Relaxed structures: HfTiSi2

In HfTiSi2, every Hf atom was replaced by V, Zr, Nb or Ta. Each began in the structure of HfTiSi2, and the atoms and the lattice relaxed within its symmetry.

HfTiSi2 (Pmmm), unstable to distortion according to a learned potential, relaxed in PBE:
{"group": "Pmmm", "cell": {"a": 3.771, "b": 3.858, "c": 4.433}, "sites": [["Hf", "1d", 0.5, 0, 0.5], ["Si", "1f", 0.5, 0.5, 0], ["Si", "1g", 0, 0.5, 0.5], ["Ti", "1a", 0, 0, 0]]}

ZrTiSi2 (Pmmm), unstable to distortion according to a learned potential, relaxed in PBE:
{"group": "Pmmm", "cell": {"a": 3.792, "b": 3.883, "c": 4.443}, "sites": [["Si", "1f", 0.5, 0.5, 0], ["Si", "1g", 0, 0.5, 0.5], ["Ti", "1a", 0, 0, 0], ["Zr", "1d", 0.5, 0, 0.5]]}

TaTiSi2 (Pmmm), unstable to distortion according to a learned potential, relaxed in PBE:
{"group": "Pmmm", "cell": {"a": 3.584, "b": 3.768, "c": 4.524}, "sites": [["Si", "1f", 0.5, 0.5, 0], ["Si", "1g", 0, 0.5, 0.5], ["Ta", "1d", 0.5, 0, 0.5], ["Ti", "1a", 0, 0, 0]]}

VTiSi2 (Pmmm), held on the lattice of HfTiSi2, relaxed in PBE:
{"group": "Pmmm", "cell": {"a": 3.772, "b": 3.86, "c": 4.427}, "sites": [["Si", "1f", 0.5, 0.5, 0], ["Si", "1g", 0, 0.5, 0.5], ["Ti", "1a", 0, 0, 0], ["V", "1d", 0.5, 0, 0.5]]}
